Relaxed structures: WMoC2

The amount of B in WMoC2 was varied, by putting it in place of one C atom (next to 4 Mo and 2 W) in cells of 32, 16 and 8 atoms. In each cell the atoms and the lattice relaxed.

B substituting for C (next to 4 Mo and 2 W) in WMoC2 (Pmm2), 6.25% B, relaxed in PBEsol (GPAW):
{"group": "Fmm2", "cell": {"a": 11.29, "b": 11.596, "c": 10.043}, "sites": [["B", "4a", 0, 0, 0.001], ["C", "4a", 0, 0, 0.4991], ["C", "8b", 0.25, 0.25, 0.4989], ["C", "8c", 0, 0.1248, 0.7503], ["C", "8c", 0, 0.1252, 0.2503], ["C", "8c", 0, 0.2497, 0.9998], ["C", "8d", 0.25, 0, 0.9993], ["C", "16e", 0.25, 0.1253, 0.2509], ["Mo", "16e", 0.1248, 0.1248, 0.5827], ["Mo", "16e", 0.126, 0.1262, 0.0839], ["W", "8d", 0.1248, 0, 0.3334], ["W", "8d", 0.1258, 0, 0.8321], ["W", "16e", 0.1249, 0.2496, 0.8338]]}

B substituting for C (next to 4 Mo and 2 W) in WMoC2 (Pmm2), 12.5% B, relaxed in PBEsol (GPAW):
{"group": "Fmm2", "cell": {"a": 5.809, "b": 11.32, "c": 10.05}, "sites": [["B", "4a", 0, 0, 0.9987], ["C", "4a", 0, 0, 0.5004], ["C", "8b", 0.25, 0.25, 0.2489], ["C", "8c", 0, 0.2486, 0.0013], ["C", "8d", 0.2497, 0, 0.2498], ["Mo", "16e", 0.2475, 0.1259, 0.4166], ["W", "8c", 0, 0.1249, 0.6662], ["W", "8c", 0, 0.1256, 0.1678]]}

B substituting for C (next to 4 Mo and 2 W) in WMoC2 (Pmm2), 25% B, relaxed in PBEsol (GPAW):
8
Lattice="2.8502 -2.9068 0 2.8502 2.9068 0 2.8502 0 5.0393" pbc="T T T"
B 0 0 0.001
Mo 4.275 -1.453 0.845
Mo 4.275 1.453 0.845
C 2.85 -1.442 2.525
C 2.85 1.442 2.525
W 4.288 0 3.351
W 7.113 0 3.351
C 5.7 0 5.035
